Relaxed structures: HgGeSe

In HgGeSe, one Hg atom in 9 was replaced by Zn or Cd. All runs used one cell of 27 atoms, in which the atoms and the lattice relaxed.

HgGeSe (P3m1), relaxed in PBEsol (GPAW):
{"group": "P3m1", "cell": {"a": 3.843, "c": 5.441}, "sites": [["Ge", "1c", "2/3", "1/3", 0.3373], ["Hg", "1a", 0, 0, 0.9891], ["Se", "1b", "1/3", "2/3", 0.5998]]}

Zn substituting for Hg in HgGeSe (P3m1), 1 in 9, relaxed in PBEsol (GPAW):
{"group": "R3m", "cell": {"a": 11.671, "c": 15.815}, "sites": [["Ge", "9b", 0.1829, 0.0915, 0.0928], ["Ge", "9b", 0.2161, 0.108, 0.442], ["Ge", "9b", 0.2163, 0.1082, 0.7917], ["Hg", "3a", 0, 0, 0.3253], ["Hg", "3a", 0, 0, 0.6706], ["Hg", "18c", 0.0159, 0.3389, 0.3337], ["Se", "9b", 0.1066, 0.2133, 0.191], ["Se", "9b", 0.1085, 0.217, 0.5363], ["Se", "9b", 0.1087, 0.2174, 0.8843], ["Zn", "3a", 0, 0, 0.9661]]}

Zn substituting for Hg in HgGeSe (P3m1), 1 in 9, relaxed in r2SCAN (VASP):
{"group": "R3m", "cell": {"a": 12.043, "c": 16.6}, "sites": [["Ge", "9b", 0.1737, 0.0868, 0.0882], ["Ge", "9b", 0.2102, 0.1051, 0.4449], ["Ge", "9b", 0.2109, 0.1054, 0.8028], ["Hg", "3a", 0, 0, 0.3256], ["Hg", "3a", 0, 0, 0.6798], ["Hg", "18c", 0.0261, 0.3407, 0.3377], ["Se", "9b", 0.1036, 0.2072, 0.1786], ["Se", "9b", 0.1051, 0.2102, 0.8852], ["Se", "9b", 0.1056, 0.2113, 0.528], ["Zn", "3a", 0, 0, 0.964]]}

Cd substituting for Hg in HgGeSe (P3m1), 1 in 9, relaxed in PBEsol (GPAW):
{"group": "R3m", "cell": {"a": 11.533, "c": 16.214}, "sites": [["Cd", "3a", 0, 0, 0.9838], ["Ge", "9b", 0.2105, 0.1053, 0.1094], ["Ge", "9b", 0.2213, 0.1106, 0.4467], ["Ge", "9b", 0.2217, 0.1108, 0.7797], ["Hg", "3a", 0, 0, 0.3309], ["Hg", "3a", 0, 0, 0.6636], ["Hg", "18c", 0.0013, 0.3343, 0.9973], ["Se", "9b", 0.1098, 0.5549, 0.2021], ["Se", "9b", 0.1101, 0.2202, 0.2], ["Se", "9b", 0.1102, 0.2205, 0.8676]]}

Cd substituting for Hg in HgGeSe (P3m1), 1 in 9, relaxed in r2SCAN (VASP):
{"group": "R3m", "cell": {"a": 11.983, "c": 16.954}, "sites": [["Cd", "3a", 0, 0, 0.974], ["Ge", "9b", 0.1895, 0.0948, 0.1016], ["Ge", "9b", 0.2129, 0.1065, 0.7929], ["Ge", "9b", 0.2135, 0.1067, 0.4502], ["Hg", "3a", 0, 0, 0.3324], ["Hg", "3a", 0, 0, 0.6734], ["Hg", "18c", 0.0011, 0.3469, 0.0024], ["Se", "9b", 0.105, 0.2101, 0.1849], ["Se", "9b", 0.1071, 0.2142, 0.8697], ["Se", "9b", 0.1086, 0.2172, 0.5289]]}
